Relaxed structures: Na4AgCl5

In Na4AgCl5, every Na atom was replaced by Li, K, Cu or Rb. Each began in the structure of Na4AgCl5, and the atoms and the lattice relaxed within its symmetry.

Na4AgCl5 (Immm), relaxed in PBE (VASP):
{"group": "Immm", "cell": {"a": 4.027, "b": 5.67, "c": 19.998}, "sites": [["Ag", "2a", 0, 0, 0], ["Cl", "2d", 0, 0.5, 0], ["Cl", "4j", 0, 0.5, 0.2], ["Cl", "4j", 0, 0.5, 0.4016], ["Na", "4i", 0, 0, 0.1996], ["Na", "4i", 0, 0, 0.4013]]}
